Relaxed structures: MgIn2SnO6

A uniaxial stress strained MgIn2SnO6 along [1-100]. Positive strain is tensile. The atoms and the rest of the lattice relaxed, so that the only stress is the imposed one.

MgIn2SnO6 (R3), -0.5% uniaxial strain along [1-100], relaxed in r2SCAN:
10
Lattice="-1.5436 2.6969 -4.772 3.0941 0.0006 -4.7739 -1.5436 -2.6956 -4.7713" pbc="T T T"
In 0.001 0.004 -11.242
Mg -3.084 0.002 -9.54
O 0.207 -1.792 -8.06
O -1.642 0.721 -8.063
O 1.446 1.077 -8.062
Sn 0.005 0.001 -7.098
O -1.327 -0.864 -5.694
O 1.414 -0.727 -5.696
O -0.077 1.589 -5.695
In 0.001 -0.002 -4.081

MgIn2SnO6 (R3), -0.5% uniaxial strain along [1-100], relaxed in PBEsol:
10
Lattice="-1.5461 2.7009 -4.7703 3.0988 0.0005 -4.7721 -1.5461 -2.6999 -4.7697" pbc="T T T"
In 0.001 0.004 -11.233
Mg -3.089 0.002 -9.539
O 0.212 -1.8 -8.06
O -1.652 0.722 -8.064
O 1.45 1.085 -8.062
Sn 0.005 0.001 -7.099
O -1.33 -0.864 -5.69
O 1.415 -0.73 -5.692
O -0.076 1.591 -5.691
In 0 -0.002 -4.075

MgIn2SnO6 (R3), +0.5% uniaxial strain along [1-100], relaxed in r2SCAN:
10
Lattice="-1.5639 2.6852 -4.7604 3.1205 -0.0007 -4.7584 -1.5639 -2.6865 -4.7611" pbc="T T T"
In -0.002 -0.004 -11.211
O 0.202 -1.79 -8.043
O -1.665 0.716 -8.039
O 1.452 1.069 -8.04
Sn -0.005 -0.001 -7.082
O -1.344 -0.861 -5.681
O 1.415 -0.725 -5.68
O -0.081 1.587 -5.68
Mg 3.117 -0.002 -4.759
In -0.001 0.002 -4.066

MgIn2SnO6 (R3), +0.5% uniaxial strain along [1-100], relaxed in PBEsol:
10
Lattice="-1.5662 2.6894 -4.7583 3.1254 -0.0005 -4.7564 -1.5662 -2.6905 -4.759" pbc="T T T"
In -0.001 -0.004 -11.201
O 0.206 -1.799 -8.042
O -1.674 0.716 -8.039
O 1.457 1.077 -8.04
Sn -0.005 -0.001 -7.083
O -1.347 -0.86 -5.677
O 1.417 -0.727 -5.675
O -0.079 1.589 -5.675
Mg 3.122 -0.002 -4.759
In -0.001 0.002 -4.06

MgIn2SnO6 (R3), +1% uniaxial strain along [1-100], relaxed in r2SCAN:
10
Lattice="-1.5742 2.6792 -4.7551 3.1335 -0.0013 -4.7509 -1.5742 -2.6818 -4.7566" pbc="T T T"
In -0.003 -0.008 -11.196
O 0.198 -1.789 -8.035
O -1.676 0.713 -8.028
O 1.455 1.064 -8.03
Sn -0.011 -0.002 -7.074
O -1.353 -0.859 -5.676
O 1.416 -0.724 -5.672
O -0.082 1.585 -5.673
Mg 3.126 -0.004 -4.753
In -0.001 0.004 -4.059

MgIn2SnO6 (R3), +1% uniaxial strain along [1-100], relaxed in PBEsol:
10
Lattice="-1.5764 2.6835 -4.7528 3.1385 -0.0011 -4.7488 -1.5764 -2.6857 -4.7541" pbc="T T T"
In -0.003 -0.008 -11.186
O 0.203 -1.798 -8.034
O -1.686 0.713 -8.028
O 1.46 1.072 -8.03
Sn -0.011 -0.001 -7.075
O -1.356 -0.858 -5.67
O 1.417 -0.726 -5.667
O -0.08 1.588 -5.668
Mg 3.131 -0.004 -4.754
In -0.001 0.004 -4.053

MgIn2SnO6 (R3), +1% uniaxial strain along [1-100], other dimensions held, relaxed in r2SCAN:
10
Lattice="-1.5692 2.691 -4.766 3.1384 0 -4.766 -1.5692 -2.691 -4.766" pbc="T T T"
In 0.006 -0.004 -11.228
O 0.205 -1.793 -8.052
O -1.668 0.72 -8.045
O 1.464 1.069 -8.049
Sn -0.002 0 -7.091
O -1.348 -0.858 -5.689
O 1.421 -0.728 -5.687
O -0.074 1.59 -5.687
Mg 3.133 -0.001 -4.77
In 0.002 0.004 -4.071

MgIn2SnO6 (R3), +1% uniaxial strain along [1-100], other dimensions held, relaxed in PBEsol:
10
Lattice="-1.5716 2.6952 -4.7641 3.1433 0 -4.7641 -1.5716 -2.6952 -4.7641" pbc="T T T"
In 0.006 -0.004 -11.218
O 0.209 -1.801 -8.052
O -1.678 0.72 -8.046
O 1.469 1.077 -8.05
Sn -0.002 0 -7.091
O -1.351 -0.858 -5.684
O 1.422 -0.73 -5.683
O -0.072 1.593 -5.683
Mg 3.138 -0.002 -4.771
In 0.002 0.003 -4.066
